Orthorhombic Bi2RuFeO6 from first principles

The starting structure is that of BiFeO3 (P4mm), with half of the Fe replaced by Ru in one ordered arrangement.

The geometry is from rev-vdW-DF2 (VASP, 520 eV cutoff) under symmetry constraints.

Computing times, on virtual CPUs of a shared server
Method | k-points | One run
rev-vdW-DF2 (VASP) | 8×4×7 | 5.5 min on 16 CPUs
One run is the wall time to compute the 10-atom cell from scratch, at fixed geometry with those k-points, plus any analysis of its bands, orbitals and charges, which differs between methods.

A machine-learned potential finds that this structure, once disturbed, distorts and gains at least 13 meV per atom. rev-vdW-DF2 often misses the gap of magnetic compounds like this one. The spins were started parallel, and another order may lie lower.

The crystal is orthorhombic (Pmm2). Its primitive cell in JSON:
{"lattice_angstrom": [[0.0, 0.0, 3.8059], [7.5814, 0.0, 0.0], [0.0, 4.6295, 0.0]], "species": ["O", "O", "O", "O", "O", "O", "Fe", "Ru", "Bi", "Bi"], "fractional": [[0.0, 0.0, 0.1157], [0.0, 0.2499, 0.6657], [0.5, 0.0, 0.6683], [0.0, 0.5, 0.1345], [0.0, 0.7501, 0.6657], [0.5, 0.5, 0.6757], [0.0, 0.0, 0.5136], [0.0, 0.5, 0.5434], [0.5, 0.2371, 0.9666], [0.5, 0.7629, 0.9666]]}

Property | rev-vdW-DF2